BaZnCu2P2 (P-3m1)

BaZnCu2P2 was modelled from BaMgCu2P2 (P-3m1) by replacing Mg by Zn.

Structure relaxed by r2SCAN in the program VASP. Relaxed separately: PBEsol (VASP), the machine-learned potential SevenNet-0 and OFR2 (VASP).

Computing times, on virtual CPUs of a shared AMD EPYC server
Method | k-points | One run
r2SCAN (VASP) | 10×10×5 | not given
r2SCAN (GPAW) | 10×10×5 | 4.5 min on 8 CPUs
PBEsol (VASP) | 10×10×5 | not given
rSCAN (VASP) | 10×10×5 | not given
OFR2 (VASP) | 10×10×5 | not given
HSE06 (VASP) | 8×8×4 | not given
SevenNet-0 | n/a | under 1 s on 1 CPU
One run is the wall time to compute the 6-atom cell from scratch, at fixed geometry with those k-points, plus any analysis of its bands, orbitals and charges, which differs between methods. HSE06 (VASP) takes its exact exchange from every second k-point along each axis.

A machine-learned potential finds that this structure, once disturbed, distorts and gains at least 35 meV per atom. The formation energy's elemental references include orthorhombic P. OFR2 is an orbital-free form of r2SCAN, made for metals, which takes the density's Laplacian in place of the kinetic energy density. The density of states is a broadened average over interpolated bands, and can be 20% or more from the value at the Fermi level itself.

The crystal is trigonal (P-3m1). Its primitive cell in POSCAR format:
BaZnCu2P2
1.0
2.0303 0 3.5166
-4.0606 0 0
0 -7.5613 0
Zn P Cu Ba
1 2 2 1
Direct
0 0 0.5
0.3333 0.6667 0.7136
0.6667 0.3333 0.2864
0.3333 0.6667 0.361
0.6667 0.3333 0.639
0 0 0

At 0 K, SevenNet-0 finds it unstable against strain.

Property | Method and value
Formation energy (eV/atom) | r2SCAN gives −0.494, PBEsol gives −0.459, SevenNet-0 gives −0.454, OFR2 gives −0.467
Volume per atom (Å³) | r2SCAN gives 18.00, PBEsol gives 17.41, SevenNet-0 gives 18.25, OFR2 gives 17.60
Density of states at E_F (states/eV per atom) | r2SCAN gives 0.08, PBEsol gives 0.12, OFR2 gives 0.09

It has no band gap in r2SCAN, and the states at the Fermi level are mainly Cu d and P p.